Computed properties of UPt4Cd (F-43m)

UPt4Cd was built from UPt4Au (I-4m2) by replacing Au by Cd.

How was it computed?
Structure relaxed by PBEsol in the program VASP. Also run on that structure: the hybrid HSE06 (our DFT code).

Computing times, on virtual CPUs of a shared AMD EPYC server
Method | k-points | One run
PBEsol (VASP) | 9×9×9 | not given
r2SCAN (VASP) | 9×9×9 | not given
MS1 (VASP) | 9×9×9 | not given
HSE06 (our DFT code) | 7×7×7 | 8.5 min on 8 CPUs
One run is the wall time to compute the 6-atom cell from scratch, at fixed geometry with those k-points, plus any analysis of its bands, orbitals and charges, which differs between methods.

In compounds of U, Np and Pu the orbital moment opposes the spin and is usually the larger, so a spin moment doesn't compare with a measured moment. Several 5f metals to which DFT gives moments, such as δ-Pu and UAl2, really have no magnetic order. Spin-orbit coupling is strong in a 5f shell, and a method leaves it out unless its name or settings say otherwise. Spin-orbit coupling splits 5f bands by about 1 eV, so the gaps, masses and densities of states of a method without it are rough. PBEsol: Without a Hubbard U, the 5f levels lie too near the Fermi level, and PBEsol's volumes for magnetic 5f compounds are typically 4 to 5% below the measured ones. HSE06: A partly filled 5f shell can settle in one of several states, which need not be the lowest, nor the same in every cell. HSE06 tends to make a metal's bands too wide and its moments too large, so a GGA is often nearer to measurement. The density of states is a broadened average over interpolated bands, and can be 20% or more from the value at the Fermi level itself. Bulk UPt4Cd was computed with parallel spins. At its relaxed geometry under PBEsol, one antiparallel start ends about 20 meV per magnetic atom lower, so the moment, gap and stability given are not the ground state's.

Where are the atoms?
{"space_group": "F-43m (No. 216)", "abc_angstrom": [7.499, 7.499, 7.499], "angles": [90, 90, 90], "sites": [["Pt", "16e", 0.1245, 0.1245, 0.3755], ["Cd", "4d", 0.25, 0.25, 0.75], ["U", "4a", 0, 0, 0]]}

What does the calculation predict?
Property | Method and value
Formation energy (eV/atom) | PBEsol gives −0.534
Spin moment per atom (μB) | PBEsol gives 0.24, HSE06 gives 0.33
Volume per atom (Å³) | PBEsol gives 17.57
Density of states at E_F (states/eV per atom) | PBEsol gives 1.59, HSE06 gives 0.93

It has no band gap in PBEsol, and the states at the Fermi level are mainly U f. It has none in HSE06 either. rVV10 in our DFT code disagrees on the volume per atom, giving 18.95 Å³.

What is known of its stability?
At 0 K, PBEsol in our DFT code finds a vibration that is very soft or unstable.